Relaxed structures: ZrC

The outermost plane of Zr on both faces of a (001) film of ZrC was replaced by Ti, Nb or Ta. The film has 10 atoms in its cell. They relaxed, at the in-plane lattice that an earlier step gave it.

A (001) film of ZrC, about 12 Å thick, relaxed in PBE (Quantum ESPRESSO):
10
Lattice="3.33 0 0 0 3.33 0 0 0 22.4208" pbc="T T F"
C 0 0 6.512
Zr 1.665 1.665 6.59
C 1.665 1.665 8.837
Zr 0 0 8.875
C 0 0 11.21
Zr 1.665 1.665 11.21
Zr 0 0 13.546
C 1.665 1.665 13.583
Zr 1.665 1.665 15.831
C 0 0 15.909

A (001) film of ZrC, about 12 Å thick, with Ti for the outermost Zr, relaxed in PBE (Quantum ESPRESSO):
10
Lattice="3.33 0 0 0 3.33 0 0 0 22.4032" pbc="T T F"
C 0 0 6.599
Ti 1.665 1.665 6.738
C 1.665 1.665 8.811
Zr 0 0 8.862
C 0 0 11.202
Zr 1.665 1.665 11.202
Zr 0 0 13.541
C 1.665 1.665 13.592
Ti 1.665 1.665 15.666
C 0 0 15.804

A (001) film of ZrC, about 12 Å thick, with Nb for the outermost Zr, relaxed in PBE (Quantum ESPRESSO):
10
Lattice="3.33 0 0 0 3.33 0 0 0 22.4032" pbc="T T F"
C 0 0 6.592
Nb 1.665 1.665 6.749
C 1.665 1.665 8.78
Zr 0 0 8.914
C 0 0 11.202
Zr 1.665 1.665 11.202
Zr 0 0 13.489
C 1.665 1.665 13.623
Nb 1.665 1.665 15.654
C 0 0 15.811

A (001) film of ZrC, about 12 Å thick, with Ta for the outermost Zr, relaxed in PBE (Quantum ESPRESSO):
10
Lattice="3.33 0 0 0 3.33 0 0 0 22.4032" pbc="T T F"
C 0 0 6.575
Ta 1.665 1.665 6.744
C 1.665 1.665 8.774
Zr 0 0 8.921
C 0 0 11.202
Zr 1.665 1.665 11.202
Zr 0 0 13.482
C 1.665 1.665 13.629
Ta 1.665 1.665 15.659
C 0 0 15.828
